Relaxed structures: MgTi2O5

In MgTi2O5, one Mg atom in 6 was replaced by Ta or Ir. All runs used one cell of 48 atoms, in which the atoms and the lattice relaxed.

MgTi2O5 (Cmcm), relaxed in PBEsol:
{"group": "Cmcm", "cell": {"a": 3.724, "b": 9.712, "c": 9.994}, "sites": [["Mg", "4c", 0, 0.197, 0.25], ["O", "4c", 0, 0.2153, 0.75], ["O", "8f", 0, 0.0464, 0.113], ["O", "8f", 0, 0.3137, 0.0617], ["Ti", "8f", 0, 0.1328, 0.5665]]}

Ta substituting for Mg in MgTi2O5 (Cmcm), 1 in 6, spin-polarized, relaxed in PBEsol:
{"group": "Amm2", "cell": {"a": 10.029, "b": 11.292, "c": 9.718}, "sites": [["Mg", "2b", 0.5, 0, 0.1394], ["Mg", "4d", 0, 0.1665, 0.0279], ["Mg", "4e", 0.5, 0.1679, 0.6357], ["O", "2a", 0, 0, 0.1123], ["O", "2b", 0.5, 0, 0.5508], ["O", "4c", 0.1291, 0, 0.3817], ["O", "4c", 0.1788, 0, 0.6432], ["O", "4c", 0.3095, 0, 0.023], ["O", "4c", 0.3589, 0, 0.2879], ["O", "4d", 0, 0.1598, 0.6022], ["O", "4e", 0.5, 0.1651, 0.0524], ["O", "8f", 0.1374, 0.1677, 0.8791], ["O", "8f", 0.183, 0.1694, 0.148], ["O", "8f", 0.3146, 0.1658, 0.5206], ["O", "8f", 0.3648, 0.1654, 0.7889], ["Ta", "2a", 0, 0, 0.5282], ["Ti", "4c", 0.1854, 0, 0.1891], ["Ti", "4c", 0.321, 0, 0.4686], ["Ti", "8f", 0.1938, 0.1699, 0.7038], ["Ti", "8f", 0.3159, 0.1676, 0.9712]]}

Ta substituting for Mg in MgTi2O5 (Cmcm), 1 in 6, spin-polarized, relaxed in r2SCAN:
{"group": "Amm2", "cell": {"a": 10.051, "b": 11.303, "c": 9.757}, "sites": [["Mg", "2b", 0.5, 0, 0.1411], ["Mg", "4d", 0, 0.1665, 0.0263], ["Mg", "4e", 0.5, 0.1678, 0.6372], ["O", "2a", 0, 0, 0.1071], ["O", "2b", 0.5, 0, 0.553], ["O", "4c", 0.1296, 0, 0.3838], ["O", "4c", 0.1787, 0, 0.644], ["O", "4c", 0.3097, 0, 0.0218], ["O", "4c", 0.3595, 0, 0.2887], ["O", "4d", 0, 0.1596, 0.6015], ["O", "4e", 0.5, 0.1649, 0.0539], ["O", "8f", 0.1378, 0.169, 0.8789], ["O", "8f", 0.1824, 0.1706, 0.1466], ["O", "8f", 0.3157, 0.166, 0.521], ["O", "8f", 0.3649, 0.1656, 0.789], ["Ta", "2a", 0, 0, 0.5278], ["Ti", "4c", 0.184, 0, 0.1898], ["Ti", "4c", 0.3222, 0, 0.4682], ["Ti", "8f", 0.1933, 0.1704, 0.7038], ["Ti", "8f", 0.3169, 0.1674, 0.9709]]}

Ir substituting for Mg in MgTi2O5 (Cmcm), 1 in 6, spin-polarized, relaxed in PBEsol:
{"group": "Amm2", "cell": {"a": 9.995, "b": 11.311, "c": 9.635}, "sites": [["Ir", "2a", 0, 0, 0.5348], ["Mg", "2b", 0.5, 0, 0.1345], ["Mg", "4d", 0, 0.1613, 0.026], ["Mg", "4e", 0.5, 0.1681, 0.6359], ["O", "2a", 0, 0, 0.119], ["O", "2b", 0.5, 0, 0.554], ["O", "4c", 0.1374, 0, 0.3866], ["O", "4c", 0.1731, 0, 0.6541], ["O", "4c", 0.3096, 0, 0.021], ["O", "4c", 0.3639, 0, 0.2889], ["O", "4d", 0, 0.1745, 0.5991], ["O", "4e", 0.5, 0.1659, 0.0489], ["O", "8f", 0.1366, 0.168, 0.8777], ["O", "8f", 0.1871, 0.1656, 0.1489], ["O", "8f", 0.3121, 0.1661, 0.5204], ["O", "8f", 0.3621, 0.1654, 0.7861], ["Ti", "4c", 0.1843, 0, 0.2009], ["Ti", "4c", 0.3202, 0, 0.4683], ["Ti", "8f", 0.185, 0.1702, 0.6985], ["Ti", "8f", 0.3155, 0.1665, 0.968]]}

Ir substituting for Mg in MgTi2O5 (Cmcm), 1 in 6, spin-polarized, relaxed in r2SCAN (doubtful):
{"group": "Amm2", "cell": {"a": 10.02, "b": 11.317, "c": 9.667}, "sites": [["Ir", "2a", 0, 0, 0.5343], ["Mg", "2b", 0.5, 0, 0.1353], ["Mg", "4d", 0, 0.1615, 0.0248], ["Mg", "4e", 0.5, 0.1678, 0.6371], ["O", "2a", 0, 0, 0.1175], ["O", "2b", 0.5, 0, 0.555], ["O", "4c", 0.1387, 0, 0.3858], ["O", "4c", 0.1735, 0, 0.6543], ["O", "4c", 0.3106, 0, 0.0207], ["O", "4c", 0.3642, 0, 0.2884], ["O", "4d", 0, 0.1754, 0.6], ["O", "4e", 0.5, 0.1663, 0.0506], ["O", "8f", 0.1369, 0.1683, 0.878], ["O", "8f", 0.1877, 0.1655, 0.1483], ["O", "8f", 0.3124, 0.1658, 0.5207], ["O", "8f", 0.3622, 0.1656, 0.7862], ["Ti", "4c", 0.1839, 0, 0.2002], ["Ti", "4c", 0.3209, 0, 0.4674], ["Ti", "8f", 0.1845, 0.1704, 0.699], ["Ti", "8f", 0.3164, 0.1667, 0.9677]]}
